Relaxed structures: YAlPAs

In YAlPAs, one P atom in 8 was replaced by S or Te. All runs used one cell of 32 atoms, in which the atoms and the lattice relaxed.

YAlPAs (Pmm2), relaxed in r2SCAN:
{"group": "Pmm2", "cell": {"a": 4.109, "b": 4.184, "c": 6.221}, "sites": [["Al", "1c", 0.5, 0, 0.757], ["As", "1d", 0.5, 0.5, 0.5376], ["P", "1a", 0, 0, 0.9649], ["Y", "1b", 0, 0.5, 0.2405]]}

S substituting for P in YAlPAs (Pmm2), 1 in 8, relaxed in r2SCAN:
{"group": "Fmm2", "cell": {"a": 16.379, "b": 16.626, "c": 12.512}, "sites": [["Al", "8d", 0.1244, 0, 0.6216], ["Al", "8d", 0.1317, 0, 0.1271], ["Al", "16e", 0.1251, 0.2495, 0.6199], ["As", "16e", 0.1236, 0.1251, 0.7321], ["As", "16e", 0.1241, 0.1252, 0.2298], ["P", "4a", 0, 0, 0.5172], ["P", "8b", 0.25, 0.25, 0.017], ["P", "8c", 0, 0.2486, 0.0163], ["P", "8d", 0.2498, 0, 0.5161], ["S", "4a", 0, 0, 0.0228], ["Y", "8c", 0, 0.1227, 0.8814], ["Y", "8c", 0, 0.1252, 0.3798], ["Y", "16e", 0.2497, 0.1255, 0.3784]]}

S substituting for P in YAlPAs (Pmm2), 1 in 8, relaxed in PBEsol:
{"group": "Fmm2", "cell": {"a": 16.228, "b": 16.495, "c": 12.5}, "sites": [["Al", "8d", 0.1246, 0, 0.6214], ["Al", "8d", 0.1313, 0, 0.1268], ["Al", "16e", 0.1251, 0.2493, 0.6195], ["As", "16e", 0.1232, 0.1251, 0.7329], ["As", "16e", 0.124, 0.1256, 0.2304], ["P", "4a", 0, 0, 0.5166], ["P", "8b", 0.25, 0.25, 0.0161], ["P", "8c", 0, 0.2486, 0.0155], ["P", "8d", 0.2499, 0, 0.5151], ["S", "4a", 0, 0, 0.0233], ["Y", "8c", 0, 0.1221, 0.8824], ["Y", "8c", 0, 0.1252, 0.3801], ["Y", "16e", 0.2497, 0.1255, 0.3784]]}

Te substituting for P in YAlPAs (Pmm2), 1 in 8, relaxed in r2SCAN:
{"group": "Fmm2", "cell": {"a": 16.545, "b": 16.652, "c": 12.64}, "sites": [["Al", "8d", 0.1227, 0, 0.6204], ["Al", "8d", 0.1439, 0, 0.1372], ["Al", "16e", 0.1256, 0.2499, 0.1187], ["As", "16e", 0.1257, 0.1272, 0.2347], ["As", "16e", 0.1275, 0.1254, 0.7282], ["P", "4a", 0, 0, 0.5183], ["P", "8b", 0.25, 0.25, 0.017], ["P", "8c", 0, 0.2495, 0.0169], ["P", "8d", 0.2454, 0, 0.5174], ["Te", "4a", 0, 0, 0.0205], ["Y", "8c", 0, 0.124, 0.3814], ["Y", "8c", 0, 0.1342, 0.8662], ["Y", "16e", 0.2485, 0.1256, 0.8804]]}

Te substituting for P in YAlPAs (Pmm2), 1 in 8, relaxed in PBEsol:
{"group": "Fmm2", "cell": {"a": 16.356, "b": 16.503, "c": 12.651}, "sites": [["Al", "8d", 0.1227, 0, 0.6201], ["Al", "8d", 0.1442, 0, 0.1382], ["Al", "16e", 0.1254, 0.2499, 0.1183], ["As", "16e", 0.1254, 0.1279, 0.2358], ["As", "16e", 0.1278, 0.1254, 0.7285], ["P", "4a", 0, 0, 0.5171], ["P", "8b", 0.25, 0.25, 0.0162], ["P", "8c", 0, 0.2486, 0.0159], ["P", "8d", 0.2456, 0, 0.5163], ["Te", "4a", 0, 0, 0.0216], ["Y", "8c", 0, 0.1244, 0.3818], ["Y", "8c", 0, 0.1333, 0.8663], ["Y", "16e", 0.2483, 0.1256, 0.8804]]}
